Relaxed structures: SnBi2Te4

In SnBi2Te4 at 4 GPa, every Bi atom was replaced by Sc, Ga or Sb. Each began in the structure of SnBi2Te4, and the atoms and the lattice relaxed at 4 GPa within its symmetry.

SnSc2Te4 (I-4m2), at 4 GPa, relaxed in PBE (VASP):
{"group": "I-4m2", "cell": {"a": 5.906, "c": 11.687}, "sites": [["Sc", "2b", 0, 0, 0.5], ["Sc", "2d", 0, 0.5, 0.75], ["Sn", "2a", 0, 0, 0], ["Te", "4e", 0, 0, 0.2594], ["Te", "4f", 0, 0.5, 0.5002]]}

SnGa2Te4 (I-4m2), at 4 GPa, relaxed in PBE (VASP):
{"group": "I-4m2", "cell": {"a": 5.841, "c": 11.32}, "sites": [["Ga", "2b", 0, 0, 0.5], ["Ga", "2d", 0, 0.5, 0.75], ["Sn", "2a", 0, 0, 0], ["Te", "4e", 0, 0, 0.2586], ["Te", "4f", 0, 0.5, 0.5001]]}

SnSb2Te4 (I-4m2), at 4 GPa, relaxed in PBE (VASP):
{"group": "I-4m2", "cell": {"a": 6.061, "c": 11.969}, "sites": [["Sb", "2b", 0, 0, 0.5], ["Sb", "2d", 0, 0.5, 0.75], ["Sn", "2a", 0, 0, 0], ["Te", "4e", 0, 0, 0.2516], ["Te", "4f", 0, 0.5, 0.0077]]}
